Monoclinic Sn2Sb3O10 from first principles

This crystal was modelled from Pb2P3O10 (Cm) by replacing Pb by Sn, then replacing P by Sb.

Method
Structure relaxed by r2SCAN in the program VASP.

Computing times, on virtual CPUs of a shared Intel Xeon server
Method | k-points | One run
r2SCAN (VASP) | 6×6×6 | not given
r2SCAN (GPAW) | 6×6×6 | 19 min on 8 CPUs
TASK (VASP) | 6×6×6 | not given
One run is the wall time to compute the 15-atom cell from scratch, at fixed geometry with those k-points, plus any analysis of its bands, orbitals and charges, which differs between methods.

An atom moved by 1.3 Å as the cell relaxed, so its bonds may not be those that it was built with. A machine-learned potential finds that this structure, once disturbed, distorts and gains at least 11 meV per atom. The density of states is a broadened average over interpolated bands, and can be 20% or more from the value at the Fermi level itself.

Structure
Monoclinic, C2/m (No. 12), with a = 5.457 Å, b = 14.502 Å, c = 5.096 Å, β = 96.1°
O 4i (0.699, 0, 0.200), 8j (0.146, 0.2911, 0.281), 8j (0.192, 0.0991, 0.198)
Sb 2a (0, 0, 0), 4h (0, 0.1850, 1/2)
Sn 4g (0, 0.3841, 0)

Properties
Property | r2SCAN
Formation energy (eV/atom) | −1.525
Volume per atom (Å³) | 13.37
Density of states within 0.4 eV of E_F (states/eV per atom) | 0.19

It has no band gap in r2SCAN, and the states at the Fermi level are mainly O p and Sb s. The hybrid HSE06 in the program VASP has no result, as it failed a test of convergence. The machine-learned potential MACE-MPA-0 has no result, as it relaxes the parent to another structure.